Relaxed structures: SrMgPt2Sn

In SrMgPt2Sn, every Mg atom was replaced by Al, Zn or Ag. Each began in the structure of SrMgPt2Sn, and the atoms and the lattice relaxed within its symmetry.

SrMgPt2Sn (I-4m2), relaxed in optB88-vdW (VASP):
{"group": "I-4m2", "cell": {"a": 4.363, "c": 11.855}, "sites": [["Mg", "2c", 0, 0.5, 0.25], ["Pt", "4e", 0, 0, 0.3871], ["Sn", "2d", 0, 0.5, 0.75], ["Sr", "2a", 0, 0, 0]]}

SrMgPt2Sn (I-4m2), relaxed in GAM (VASP):
{"group": "I-4m2", "cell": {"a": 4.438, "c": 12.011}, "sites": [["Mg", "2c", 0, 0.5, 0.25], ["Pt", "4e", 0, 0, 0.3875], ["Sn", "2d", 0, 0.5, 0.75], ["Sr", "2a", 0, 0, 0]]}

SrMgPt2Sn (I-4m2), relaxed in SCAN (VASP):
{"group": "I-4m2", "cell": {"a": 4.33, "c": 11.522}, "sites": [["Mg", "2c", 0, 0.5, 0.25], ["Pt", "4e", 0, 0, 0.3879], ["Sn", "2d", 0, 0.5, 0.75], ["Sr", "2a", 0, 0, 0]]}

SrMgPt2Sn (I-4m2), relaxed in LDA (SIESTA):
{"group": "I-4m2", "cell": {"a": 4.302, "c": 11.57}, "sites": [["Mg", "2c", 0, 0.5, 0.25], ["Pt", "4e", 0, 0, 0.3884], ["Sn", "2d", 0, 0.5, 0.75], ["Sr", "2a", 0, 0, 0]]}

SrAlPt2Sn (I-4m2), relaxed in PBEsol (our DFT code):
{"group": "I-4m2", "cell": {"a": 4.363, "c": 11.14}, "sites": [["Al", "2c", 0, 0.5, 0.25], ["Pt", "4e", 0, 0, 0.3795], ["Sn", "2d", 0, 0.5, 0.75], ["Sr", "2a", 0, 0, 0]]}

SrAlPt2Sn (I-4m2), relaxed in optB88-vdW (VASP):
{"group": "I-4m2", "cell": {"a": 4.41, "c": 11.317}, "sites": [["Al", "2c", 0, 0.5, 0.25], ["Pt", "4e", 0, 0, 0.3783], ["Sn", "2d", 0, 0.5, 0.75], ["Sr", "2a", 0, 0, 0]]}

SrAlPt2Sn (I-4m2), relaxed in GAM (VASP):
{"group": "I-4m2", "cell": {"a": 4.37, "c": 11.793}, "sites": [["Al", "2c", 0, 0.5, 0.25], ["Pt", "4e", 0, 0, 0.3813], ["Sn", "2d", 0, 0.5, 0.75], ["Sr", "2a", 0, 0, 0]]}

SrAlPt2Sn (I-4m2), relaxed in SCAN (VASP):
{"group": "I-4m2", "cell": {"a": 4.35, "c": 11.077}, "sites": [["Al", "2c", 0, 0.5, 0.25], ["Pt", "4e", 0, 0, 0.3792], ["Sn", "2d", 0, 0.5, 0.75], ["Sr", "2a", 0, 0, 0]]}

SrAlPt2Sn (I-4m2), relaxed in LDA (SIESTA):
{"group": "I-4m2", "cell": {"a": 4.34, "c": 11.046}, "sites": [["Al", "2c", 0, 0.5, 0.25], ["Pt", "4e", 0, 0, 0.3805], ["Sn", "2d", 0, 0.5, 0.75], ["Sr", "2a", 0, 0, 0]]}

SrZnPt2Sn (I-4m2), relaxed in PBEsol (our DFT code):
{"group": "I-4m2", "cell": {"a": 4.294, "c": 11.411}, "sites": [["Pt", "4e", 0, 0, 0.3847], ["Sn", "2d", 0, 0.5, 0.75], ["Sr", "2a", 0, 0, 0], ["Zn", "2c", 0, 0.5, 0.25]]}

SrZnPt2Sn (I-4m2), relaxed in optB88-vdW (VASP):
{"group": "I-4m2", "cell": {"a": 4.344, "c": 11.627}, "sites": [["Pt", "4e", 0, 0, 0.3846], ["Sn", "2d", 0, 0.5, 0.75], ["Sr", "2a", 0, 0, 0], ["Zn", "2c", 0, 0.5, 0.25]]}

SrZnPt2Sn (I-4m2), relaxed in GAM (VASP):
{"group": "I-4m2", "cell": {"a": 4.356, "c": 12.114}, "sites": [["Pt", "4e", 0, 0, 0.3861], ["Sn", "2d", 0, 0.5, 0.75], ["Sr", "2a", 0, 0, 0], ["Zn", "2c", 0, 0.5, 0.25]]}

SrZnPt2Sn (I-4m2), relaxed in SCAN (VASP):
{"group": "I-4m2", "cell": {"a": 4.301, "c": 11.262}, "sites": [["Pt", "4e", 0, 0, 0.3846], ["Sn", "2d", 0, 0.5, 0.75], ["Sr", "2a", 0, 0, 0], ["Zn", "2c", 0, 0.5, 0.25]]}

SrZnPt2Sn (I-4m2), relaxed in LDA (SIESTA):
{"group": "I-4m2", "cell": {"a": 4.273, "c": 11.272}, "sites": [["Pt", "4e", 0, 0, 0.385], ["Sn", "2d", 0, 0.5, 0.75], ["Sr", "2a", 0, 0, 0], ["Zn", "2c", 0, 0.5, 0.25]]}

SrAgPt2Sn (I-4m2), relaxed in PBEsol (our DFT code):
{"group": "I-4m2", "cell": {"a": 4.25, "c": 11.971}, "sites": [["Ag", "2c", 0, 0.5, 0.25], ["Pt", "4e", 0, 0, 0.3928], ["Sn", "2d", 0, 0.5, 0.75], ["Sr", "2a", 0, 0, 0]]}

SrAgPt2Sn (I-4m2), relaxed in optB88-vdW (VASP):
{"group": "I-4m2", "cell": {"a": 4.293, "c": 12.232}, "sites": [["Ag", "2c", 0, 0.5, 0.25], ["Pt", "4e", 0, 0, 0.3935], ["Sn", "2d", 0, 0.5, 0.75], ["Sr", "2a", 0, 0, 0]]}

SrAgPt2Sn (I-4m2), relaxed in GAM (VASP):
{"group": "I-4m2", "cell": {"a": 4.305, "c": 12.822}, "sites": [["Ag", "2c", 0, 0.5, 0.25], ["Pt", "4e", 0, 0, 0.3959], ["Sn", "2d", 0, 0.5, 0.75], ["Sr", "2a", 0, 0, 0]]}

SrAgPt2Sn (I-4m2), relaxed in SCAN (VASP):
{"group": "I-4m2", "cell": {"a": 4.293, "c": 11.744}, "sites": [["Ag", "2c", 0, 0.5, 0.25], ["Pt", "4e", 0, 0, 0.3928], ["Sn", "2d", 0, 0.5, 0.75], ["Sr", "2a", 0, 0, 0]]}

SrAgPt2Sn (I-4m2), relaxed in LDA (SIESTA):
{"group": "I-4m2", "cell": {"a": 4.223, "c": 11.9}, "sites": [["Ag", "2c", 0, 0.5, 0.25], ["Pt", "4e", 0, 0, 0.3934], ["Sn", "2d", 0, 0.5, 0.75], ["Sr", "2a", 0, 0, 0]]}

SrAgPt2Sn (I-4m2), held on the lattice of SrMgPt2Sn, relaxed in r2SCAN (our DFT code):
{"group": "I-4m2", "cell": {"a": 4.358, "c": 11.695}, "sites": [["Ag", "2c", 0, 0.5, 0.25], ["Pt", "4e", 0, 0, 0.3902], ["Sn", "2d", 0, 0.5, 0.75], ["Sr", "2a", 0, 0, 0]]}

SrAgPt2Sn (I-4m2), held on the lattice of SrMgPt2Sn, relaxed in PBEsol (our DFT code):
{"group": "I-4m2", "cell": {"a": 4.33, "c": 11.648}, "sites": [["Ag", "2c", 0, 0.5, 0.25], ["Pt", "4e", 0, 0, 0.3904], ["Sn", "2d", 0, 0.5, 0.75], ["Sr", "2a", 0, 0, 0]]}

SrAgPt2Sn (I-4m2), held on the lattice of SrMgPt2Sn, relaxed in optB88-vdW (VASP):
{"group": "I-4m2", "cell": {"a": 4.363, "c": 11.855}, "sites": [["Ag", "2c", 0, 0.5, 0.25], ["Pt", "4e", 0, 0, 0.3911], ["Sn", "2d", 0, 0.5, 0.75], ["Sr", "2a", 0, 0, 0]]}

SrAgPt2Sn (I-4m2), held on the lattice of SrMgPt2Sn, relaxed in GAM (VASP):
{"group": "I-4m2", "cell": {"a": 4.437, "c": 12.014}, "sites": [["Ag", "2c", 0, 0.5, 0.25], ["Pt", "4e", 0, 0, 0.3914], ["Sn", "2d", 0, 0.5, 0.75], ["Sr", "2a", 0, 0, 0]]}

SrAgPt2Sn (I-4m2), held on the lattice of SrMgPt2Sn, relaxed in SCAN (VASP):
{"group": "I-4m2", "cell": {"a": 4.33, "c": 11.523}, "sites": [["Ag", "2c", 0, 0.5, 0.25], ["Pt", "4e", 0, 0, 0.3914], ["Sn", "2d", 0, 0.5, 0.75], ["Sr", "2a", 0, 0, 0]]}

SrAgPt2Sn (I-4m2), held on the lattice of SrMgPt2Sn, relaxed in LDA (SIESTA):
{"group": "I-4m2", "cell": {"a": 4.302, "c": 11.571}, "sites": [["Ag", "2c", 0, 0.5, 0.25], ["Pt", "4e", 0, 0, 0.3909], ["Sn", "2d", 0, 0.5, 0.75], ["Sr", "2a", 0, 0, 0]]}
